Relaxed structures: Ga4AlSb5

Biaxial strain was applied to Ga4AlSb5 in the (11-20) plane. Positive strain is tensile. Indices refer to the conventional cell of the ordered crystal (R3m). On the cubic axes of the simpler crystal in which Al and Ga aren't told apart, (11-20) is of the type {110}. The atoms and the rest of the lattice relaxed, so that the only stress is the imposed one.

Ga4AlSb5 (Cm), -1.6% biaxial strain in the (11-20) plane, relaxed in r2SCAN (VASP):
{"group": "Cm", "cell": {"a": 7.41, "b": 4.389, "c": 17.606, "beta": 98.07}, "sites": [["Al", "2a", 0.4992, 0.5, 0.0006], ["Ga", "2a", 0.0988, 0.5, 0.7996], ["Ga", "2a", 0.1986, 0, 0.6003], ["Ga", "2a", 0.2987, 0.5, 0.4007], ["Ga", "2a", 0.3991, 0, 0.2011], ["Sb", "2a", 0.0507, 0.5, 0.6491], ["Sb", "2a", 0.1508, 0, 0.4496], ["Sb", "2a", 0.2512, 0.5, 0.25], ["Sb", "2a", 0.3518, 0, 0.0502], ["Sb", "2a", 0.4511, 0.5, 0.8488]]}

Ga4AlSb5 (Cm), -1.6% biaxial strain in the (11-20) plane, relaxed in PBEsol (VASP):
{"group": "Cm", "cell": {"a": 7.387, "b": 4.379, "c": 17.54, "beta": 98.07}, "sites": [["Al", "2a", 0.4988, 0.5, 0.0006], ["Ga", "2a", 0.0987, 0.5, 0.7995], ["Ga", "2a", 0.1988, 0, 0.6003], ["Ga", "2a", 0.2988, 0.5, 0.4009], ["Ga", "2a", 0.399, 0, 0.2015], ["Sb", "2a", 0.051, 0.5, 0.6488], ["Sb", "2a", 0.151, 0, 0.4495], ["Sb", "2a", 0.2512, 0.5, 0.2501], ["Sb", "2a", 0.3517, 0, 0.0504], ["Sb", "2a", 0.4511, 0.5, 0.8484]]}

Ga4AlSb5 (Cm), -1.6% biaxial strain in the (11-20) plane, relaxed in LDA (CP2K):
{"group": "Cm", "cell": {"a": 7.318, "b": 4.336, "c": 17.377, "beta": 98.07}, "sites": [["Al", "2a", 0.4988, 0.5, 0.0006], ["Ga", "2a", 0.0987, 0.5, 0.7997], ["Ga", "2a", 0.1989, 0, 0.6004], ["Ga", "2a", 0.299, 0.5, 0.4008], ["Ga", "2a", 0.3989, 0, 0.2012], ["Sb", "2a", 0.0511, 0.5, 0.649], ["Sb", "2a", 0.1511, 0, 0.4496], ["Sb", "2a", 0.2511, 0.5, 0.25], ["Sb", "2a", 0.3514, 0, 0.05], ["Sb", "2a", 0.451, 0.5, 0.8488]]}

Ga4AlSb5 (Cm), -0.8% biaxial strain in the (11-20) plane, relaxed in r2SCAN (VASP):
{"group": "Cm", "cell": {"a": 7.47, "b": 4.368, "c": 17.749, "beta": 98.07}, "sites": [["Al", "2a", 0.4998, 0.5, 0.0004], ["Ga", "2a", 0.0991, 0.5, 0.7994], ["Ga", "2a", 0.1993, 0, 0.6001], ["Ga", "2a", 0.2995, 0.5, 0.4005], ["Ga", "2a", 0.3997, 0, 0.2009], ["Sb", "2a", 0.0503, 0.5, 0.6493], ["Sb", "2a", 0.1505, 0, 0.4498], ["Sb", "2a", 0.2506, 0.5, 0.2502], ["Sb", "2a", 0.3511, 0, 0.0504], ["Sb", "2a", 0.4502, 0.5, 0.849]]}

Ga4AlSb5 (Cm), -0.8% biaxial strain in the (11-20) plane, relaxed in PBEsol (VASP):
{"group": "Cm", "cell": {"a": 7.447, "b": 4.356, "c": 17.682, "beta": 98.07}, "sites": [["Al", "2a", 0.4994, 0.5, 0.0004], ["Ga", "2a", 0.0991, 0.5, 0.7993], ["Ga", "2a", 0.1993, 0, 0.6], ["Ga", "2a", 0.2996, 0.5, 0.4007], ["Ga", "2a", 0.3999, 0, 0.2013], ["Sb", "2a", 0.0503, 0.5, 0.6491], ["Sb", "2a", 0.1505, 0, 0.4497], ["Sb", "2a", 0.2508, 0.5, 0.2503], ["Sb", "2a", 0.351, 0, 0.0506], ["Sb", "2a", 0.4501, 0.5, 0.8486]]}

Ga4AlSb5 (Cm), -0.8% biaxial strain in the (11-20) plane, relaxed in LDA (CP2K):
{"group": "Cm", "cell": {"a": 7.378, "b": 4.314, "c": 17.519, "beta": 98.07}, "sites": [["Al", "2a", 0.4995, 0.5, 0.0004], ["Ga", "2a", 0.0991, 0.5, 0.7994], ["Ga", "2a", 0.1995, 0, 0.6001], ["Ga", "2a", 0.2996, 0.5, 0.4006], ["Ga", "2a", 0.3997, 0, 0.2011], ["Sb", "2a", 0.0504, 0.5, 0.6492], ["Sb", "2a", 0.1505, 0, 0.4498], ["Sb", "2a", 0.2506, 0.5, 0.2502], ["Sb", "2a", 0.3508, 0, 0.0503], ["Sb", "2a", 0.4502, 0.5, 0.849]]}

Ga4AlSb5 (Cm), +0.8% biaxial strain in the (11-20) plane, relaxed in r2SCAN (VASP):
{"group": "Cm", "cell": {"a": 7.59, "b": 4.329, "c": 18.035, "beta": 98.07}, "sites": [["Al", "2a", 0.0005, 0, 0.0001], ["Ga", "2a", 0.1001, 0.5, 0.799], ["Ga", "2a", 0.2006, 0, 0.5997], ["Ga", "2a", 0.3006, 0.5, 0.4002], ["Ga", "2a", 0.4007, 0, 0.2007], ["Sb", "2a", 0.0495, 0.5, 0.6496], ["Sb", "2a", 0.1495, 0, 0.4501], ["Sb", "2a", 0.2497, 0.5, 0.2506], ["Sb", "2a", 0.3496, 0, 0.0508], ["Sb", "2a", 0.4492, 0.5, 0.8493]]}

Ga4AlSb5 (Cm), +0.8% biaxial strain in the (11-20) plane, relaxed in PBEsol (VASP):
{"group": "Cm", "cell": {"a": 7.567, "b": 4.315, "c": 17.968, "beta": 98.07}, "sites": [["Al", "2a", 0.0006, 0, 0], ["Ga", "2a", 0.1001, 0.5, 0.7989], ["Ga", "2a", 0.2006, 0, 0.5997], ["Ga", "2a", 0.3005, 0.5, 0.4003], ["Ga", "2a", 0.401, 0, 0.2009], ["Sb", "2a", 0.0494, 0.5, 0.6494], ["Sb", "2a", 0.1494, 0, 0.4501], ["Sb", "2a", 0.2497, 0.5, 0.2507], ["Sb", "2a", 0.3497, 0, 0.051], ["Sb", "2a", 0.449, 0.5, 0.849]]}

Ga4AlSb5 (Cm), +0.8% biaxial strain in the (11-20) plane, relaxed in LDA (CP2K):
{"group": "Cm", "cell": {"a": 7.496, "b": 4.275, "c": 17.801, "beta": 98.07}, "sites": [["Al", "2a", 0.0006, 0, 0.0001], ["Ga", "2a", 0.1002, 0.5, 0.7991], ["Ga", "2a", 0.2004, 0, 0.5997], ["Ga", "2a", 0.3006, 0.5, 0.4002], ["Ga", "2a", 0.4009, 0, 0.2007], ["Sb", "2a", 0.0493, 0.5, 0.6496], ["Sb", "2a", 0.1495, 0, 0.4501], ["Sb", "2a", 0.2498, 0.5, 0.2506], ["Sb", "2a", 0.3496, 0, 0.0507], ["Sb", "2a", 0.4491, 0.5, 0.8493]]}

Ga4AlSb5 (Cm), +1.6% biaxial strain in the (11-20) plane, relaxed in r2SCAN (VASP):
{"group": "Cm", "cell": {"a": 7.65, "b": 4.313, "c": 18.178, "beta": 98.07}, "sites": [["Al", "2a", 0.0012, 0, 0], ["Ga", "2a", 0.1007, 0.5, 0.7989], ["Ga", "2a", 0.2008, 0, 0.5995], ["Ga", "2a", 0.3008, 0.5, 0.4], ["Ga", "2a", 0.4011, 0, 0.2005], ["Sb", "2a", 0.0489, 0.5, 0.6497], ["Sb", "2a", 0.149, 0, 0.4502], ["Sb", "2a", 0.2493, 0.5, 0.2507], ["Sb", "2a", 0.3493, 0, 0.0509], ["Sb", "2a", 0.449, 0.5, 0.8495]]}

Ga4AlSb5 (Cm), +1.6% biaxial strain in the (11-20) plane, relaxed in PBEsol (VASP):
{"group": "Cm", "cell": {"a": 7.627, "b": 4.297, "c": 18.11, "beta": 98.07}, "sites": [["Al", "2a", 0.0012, 0, 0.9998], ["Ga", "2a", 0.1008, 0.5, 0.7988], ["Ga", "2a", 0.2011, 0, 0.5995], ["Ga", "2a", 0.3009, 0.5, 0.4001], ["Ga", "2a", 0.4012, 0, 0.2007], ["Sb", "2a", 0.049, 0.5, 0.6497], ["Sb", "2a", 0.1488, 0, 0.4503], ["Sb", "2a", 0.2491, 0.5, 0.2508], ["Sb", "2a", 0.3492, 0, 0.0512], ["Sb", "2a", 0.4487, 0.5, 0.8492]]}

Ga4AlSb5 (Cm), +1.6% biaxial strain in the (11-20) plane, relaxed in LDA (CP2K):
{"group": "Cm", "cell": {"a": 7.556, "b": 4.258, "c": 17.942, "beta": 98.07}, "sites": [["Al", "2a", 0.0011, 0, 0.9999], ["Ga", "2a", 0.1006, 0.5, 0.7989], ["Ga", "2a", 0.2009, 0, 0.5996], ["Ga", "2a", 0.301, 0.5, 0.4], ["Ga", "2a", 0.4013, 0, 0.2005], ["Sb", "2a", 0.0489, 0.5, 0.6497], ["Sb", "2a", 0.149, 0, 0.4502], ["Sb", "2a", 0.2493, 0.5, 0.2507], ["Sb", "2a", 0.3492, 0, 0.0508], ["Sb", "2a", 0.4487, 0.5, 0.8495]]}

Ga4AlSb5 (Cm), +1.6% biaxial strain in the (11-20) plane, other dimensions held, relaxed in r2SCAN (VASP):
{"group": "Cm", "cell": {"a": 7.65, "b": 4.348, "c": 18.178, "beta": 98.07}, "sites": [["Al", "2a", 0.001, 0, 0.0001], ["Ga", "2a", 0.1001, 0.5, 0.799], ["Ga", "2a", 0.2004, 0, 0.5997], ["Ga", "2a", 0.3006, 0.5, 0.4001], ["Ga", "2a", 0.4009, 0, 0.2006], ["Sb", "2a", 0.0492, 0.5, 0.6497], ["Sb", "2a", 0.1494, 0, 0.4501], ["Sb", "2a", 0.2497, 0.5, 0.2506], ["Sb", "2a", 0.3497, 0, 0.0508], ["Sb", "2a", 0.4491, 0.5, 0.8494]]}

Ga4AlSb5 (Cm), +1.6% biaxial strain in the (11-20) plane, other dimensions held, relaxed in PBEsol (VASP):
{"group": "Cm", "cell": {"a": 7.627, "b": 4.334, "c": 18.11, "beta": 98.07}, "sites": [["Al", "2a", 0.0012, 0, 0], ["Ga", "2a", 0.1, 0.5, 0.7989], ["Ga", "2a", 0.2004, 0, 0.5997], ["Ga", "2a", 0.3006, 0.5, 0.4002], ["Ga", "2a", 0.4012, 0, 0.2008], ["Sb", "2a", 0.049, 0.5, 0.6496], ["Sb", "2a", 0.1492, 0, 0.4502], ["Sb", "2a", 0.2497, 0.5, 0.2507], ["Sb", "2a", 0.35, 0, 0.051], ["Sb", "2a", 0.4487, 0.5, 0.8491]]}

Ga4AlSb5 (Cm), +1.6% biaxial strain in the (11-20) plane, other dimensions held, relaxed in LDA (CP2K):
{"group": "Cm", "cell": {"a": 7.556, "b": 4.293, "c": 17.942, "beta": 98.07}, "sites": [["Al", "2a", 0.0008, 0, 0], ["Ga", "2a", 0.1003, 0.5, 0.7991], ["Ga", "2a", 0.2005, 0, 0.5997], ["Ga", "2a", 0.3007, 0.5, 0.4002], ["Ga", "2a", 0.401, 0, 0.2006], ["Sb", "2a", 0.0491, 0.5, 0.6497], ["Sb", "2a", 0.1493, 0, 0.4501], ["Sb", "2a", 0.2496, 0.5, 0.2506], ["Sb", "2a", 0.3495, 0, 0.0507], ["Sb", "2a", 0.4491, 0.5, 0.8493]]}
